Relaxed structures: InGaAsSb

One point defect at a time was put into InGaAsSb: In-on-Ga antisite; Sb-on-Ga antisite; Ga-on-Sb antisite. The perfect cell has 36 atoms. Its lattice was held, and the atoms relaxed.

A neutral In-on-Ga antisite in InGaAsSb (P3m1), 36-atom cell, relaxed in PBEsol:
{"group": "R3m", "cell": {"a": 12.895, "c": 21.262}, "sites": [["As", "3a", 0, 0, 0.2683], ["As", "3a", 0, 0, 0.6017], ["As", "3a", 0, 0, 0.9287], ["As", "18c", 0.0002, 0.3342, 0.2688], ["Ga", "3a", 0, 0, 0.3842], ["Ga", "3a", 0, 0, 0.7174], ["Ga", "18c", 0, 0.3347, 0.0509], ["In", "3a", 0, 0, 0.0512], ["In", "9b", 0.2214, 0.4427, 0.5584], ["In", "9b", 0.2216, 0.4431, 0.8948], ["In", "9b", 0.2222, 0.4443, 0.2265], ["Sb", "9b", 0.217, 0.4339, 0.7628], ["Sb", "9b", 0.2219, 0.4439, 0.4261], ["Sb", "9b", 0.2221, 0.4442, 0.0935]]}

A neutral Sb-on-Ga antisite in InGaAsSb (P3m1), 36-atom cell, spin-polarized, relaxed in PBEsol:
{"group": "R3m", "cell": {"a": 12.895, "c": 21.262}, "sites": [["As", "3a", 0, 0, 0.2679], ["As", "3a", 0, 0, 0.6018], ["As", "3a", 0, 0, 0.9246], ["As", "18c", 0.0001, 0.3325, 0.602], ["Ga", "3a", 0, 0, 0.3842], ["Ga", "3a", 0, 0, 0.7177], ["Ga", "18c", 0.002, 0.3375, 0.0505], ["In", "9b", 0.22, 0.44, 0.558], ["In", "9b", 0.2214, 0.4427, 0.8957], ["In", "9b", 0.2218, 0.1109, 0.56], ["Sb", "3a", 0, 0, 0.0521], ["Sb", "9b", 0.2115, 0.423, 0.7643], ["Sb", "9b", 0.2216, 0.1108, 0.4271], ["Sb", "9b", 0.2221, 0.4442, 0.426]]}

A neutral Ga-on-Sb antisite in InGaAsSb (P3m1), 36-atom cell, relaxed in PBEsol:
{"group": "R3m", "cell": {"a": 12.895, "c": 21.262}, "sites": [["As", "9b", 0.1092, 0.2184, 0.1579], ["As", "9b", 0.1104, 0.5552, 0.4909], ["As", "9b", 0.1106, 0.5553, 0.1578], ["Ga", "3a", 0, 0, 0.984], ["Ga", "9b", 0.1043, 0.2086, 0.9395], ["Ga", "9b", 0.1103, 0.5551, 0.2738], ["Ga", "9b", 0.1109, 0.2219, 0.2728], ["In", "3a", 0, 0, 0.1066], ["In", "3a", 0, 0, 0.4499], ["In", "3a", 0, 0, 0.7818], ["In", "18c", 0.0005, 0.3348, 0.7825], ["Sb", "3a", 0, 0, 0.3166], ["Sb", "3a", 0, 0, 0.6489], ["Sb", "18c", 0.0012, 0.331, 0.9825]]}
